Relaxed structures: In2TeSe

In In2TeSe, every In atom was replaced by Ga or Y. Each began in the structure of In2TeSe, and the atoms and the lattice relaxed within its symmetry.

In2TeSe (P4mm), relaxed in LDA (VASP):
{"group": "P4mm", "cell": {"a": 4.177, "c": 6.061}, "sites": [["In", "1a", 0, 0, 0.001], ["In", "1b", 0.5, 0.5, 0.4606], ["Se", "1b", 0.5, 0.5, 0.0017], ["Te", "1a", 0, 0, 0.5062]]}

In2TeSe (P4mm), relaxed in r2SCAN (our DFT code):
{"group": "P4mm", "cell": {"a": 4.24, "c": 6.296}, "sites": [["In", "1a", 0, 0, 0.001], ["In", "1b", 0.5, 0.5, 0.448], ["Se", "1b", 0.5, 0.5, 0.0103], ["Te", "1a", 0, 0, 0.5103]]}

In2TeSe (P4mm), relaxed in OFR2 (VASP):
{"group": "P4mm", "cell": {"a": 4.209, "c": 6.165}, "sites": [["In", "1a", 0, 0, 0.0012], ["In", "1b", 0.5, 0.5, 0.4548], ["Se", "1b", 0.5, 0.5, 0.0053], ["Te", "1a", 0, 0, 0.5082]]}

In2TeSe (P4mm), relaxed in HSE06 (our DFT code):
{"group": "P4mm", "cell": {"a": 4.198, "c": 6.545}, "sites": [["In", "1a", 0, 0, 0.9995], ["In", "1b", 0.5, 0.5, 0.4357], ["Se", "1b", 0.5, 0.5, 0.0183], ["Te", "1a", 0, 0, 0.516]]}

In2TeSe (P4mm), relaxed in optB88-vdW (CP2K):
{"group": "P4mm", "cell": {"a": 4.31, "c": 6.382}, "sites": [["In", "1a", 0, 0, 0.0015], ["In", "1b", 0.5, 0.5, 0.45], ["Se", "1b", 0.5, 0.5, 0.0071], ["Te", "1a", 0, 0, 0.5109]]}

Ga2TeSe (P4mm), relaxed in LDA (VASP):
{"group": "P4mm", "cell": {"a": 3.909, "c": 5.821}, "sites": [["Ga", "1a", 0, 0, 0.0057], ["Ga", "1b", 0.5, 0.5, 0.439], ["Se", "1b", 0.5, 0.5, 0.0103], ["Te", "1a", 0, 0, 0.5145]]}

Ga2TeSe (P4mm), relaxed in r2SCAN (our DFT code):
{"group": "P4mm", "cell": {"a": 3.927, "c": 6.202}, "sites": [["Ga", "1a", 0, 0, 0.9936], ["Ga", "1b", 0.5, 0.5, 0.4287], ["Se", "1b", 0.5, 0.5, 0.0247], ["Te", "1a", 0, 0, 0.5225]]}

Ga2TeSe (P4mm), relaxed in OFR2 (VASP):
{"group": "P4mm", "cell": {"a": 3.896, "c": 6.087}, "sites": [["Ga", "1a", 0, 0, 0.9975], ["Ga", "1b", 0.5, 0.5, 0.431], ["Se", "1b", 0.5, 0.5, 0.0199], ["Te", "1a", 0, 0, 0.5211]]}

Ga2TeSe (P4mm), relaxed in HSE06 (our DFT code):
{"group": "P4mm", "cell": {"a": 3.926, "c": 6.192}, "sites": [["Ga", "1a", 0, 0, 0.0025], ["Ga", "1b", 0.5, 0.5, 0.4233], ["Se", "1b", 0.5, 0.5, 0.0201], ["Te", "1a", 0, 0, 0.5235]]}

Ga2TeSe (P4mm), relaxed in optB88-vdW (CP2K):
{"group": "P4mm", "cell": {"a": 4.007, "c": 6.313}, "sites": [["Ga", "1a", 0, 0, 0.9934], ["Ga", "1b", 0.5, 0.5, 0.4303], ["Se", "1b", 0.5, 0.5, 0.0227], ["Te", "1a", 0, 0, 0.523]]}

Y2TeSe (P4mm), relaxed in LDA (VASP):
{"group": "P4mm", "cell": {"a": 4.067, "c": 6.071}, "sites": [["Se", "1b", 0.5, 0.5, 0.9636], ["Te", "1a", 0, 0, 0.5358], ["Y", "1a", 0, 0, 0.0372], ["Y", "1b", 0.5, 0.5, 0.4329]]}

Y2TeSe (P4mm), relaxed in OFR2 (VASP):
{"group": "P4mm", "cell": {"a": 4.101, "c": 6.169}, "sites": [["Se", "1b", 0.5, 0.5, 0.964], ["Te", "1a", 0, 0, 0.5368], ["Y", "1a", 0, 0, 0.0397], ["Y", "1b", 0.5, 0.5, 0.429]]}

Y2TeSe (P4mm), relaxed in optB88-vdW (CP2K):
{"group": "P4mm", "cell": {"a": 4.143, "c": 6.281}, "sites": [["Se", "1b", 0.5, 0.5, 0.9644], ["Te", "1a", 0, 0, 0.5382], ["Y", "1a", 0, 0, 0.0428], ["Y", "1b", 0.5, 0.5, 0.4241]]}

Y2TeSe (P4mm), held on the lattice of In2TeSe, relaxed in PBEsol (our DFT code):
{"group": "P4mm", "cell": {"a": 4.207, "c": 6.155}, "sites": [["Se", "1b", 0.5, 0.5, 0.969], ["Te", "1a", 0, 0, 0.5297], ["Y", "1a", 0, 0, 0.033], ["Y", "1b", 0.5, 0.5, 0.4378]]}

Y2TeSe (P4mm), held on the lattice of In2TeSe, relaxed in LDA (VASP):
{"group": "P4mm", "cell": {"a": 4.177, "c": 6.064}, "sites": [["Se", "1b", 0.5, 0.5, 0.9702], ["Te", "1a", 0, 0, 0.5269], ["Y", "1a", 0, 0, 0.029], ["Y", "1b", 0.5, 0.5, 0.4434]]}

Y2TeSe (P4mm), held on the lattice of In2TeSe, relaxed in r2SCAN (our DFT code):
{"group": "P4mm", "cell": {"a": 4.24, "c": 6.299}, "sites": [["Se", "1b", 0.5, 0.5, 0.9713], ["Te", "1a", 0, 0, 0.5303], ["Y", "1a", 0, 0, 0.0371], ["Y", "1b", 0.5, 0.5, 0.4308]]}

Y2TeSe (P4mm), held on the lattice of In2TeSe, relaxed in OFR2 (VASP):
{"group": "P4mm", "cell": {"a": 4.209, "c": 6.163}, "sites": [["Se", "1b", 0.5, 0.5, 0.9685], ["Te", "1a", 0, 0, 0.5305], ["Y", "1a", 0, 0, 0.0341], ["Y", "1b", 0.5, 0.5, 0.4364]]}

Y2TeSe (P4mm), held on the lattice of In2TeSe, relaxed in HSE06 (our DFT code):
{"group": "P4mm", "cell": {"a": 4.197, "c": 6.539}, "sites": [["Se", "1b", 0.5, 0.5, 0.9758], ["Te", "1a", 0, 0, 0.5305], ["Y", "1a", 0, 0, 0.0456], ["Y", "1b", 0.5, 0.5, 0.4176]]}

Y2TeSe (P4mm), held on the lattice of In2TeSe, relaxed in optB88-vdW (CP2K):
{"group": "P4mm", "cell": {"a": 4.31, "c": 6.377}, "sites": [["Se", "1b", 0.5, 0.5, 0.9724], ["Te", "1a", 0, 0, 0.5302], ["Y", "1a", 0, 0, 0.0381], ["Y", "1b", 0.5, 0.5, 0.4287]]}
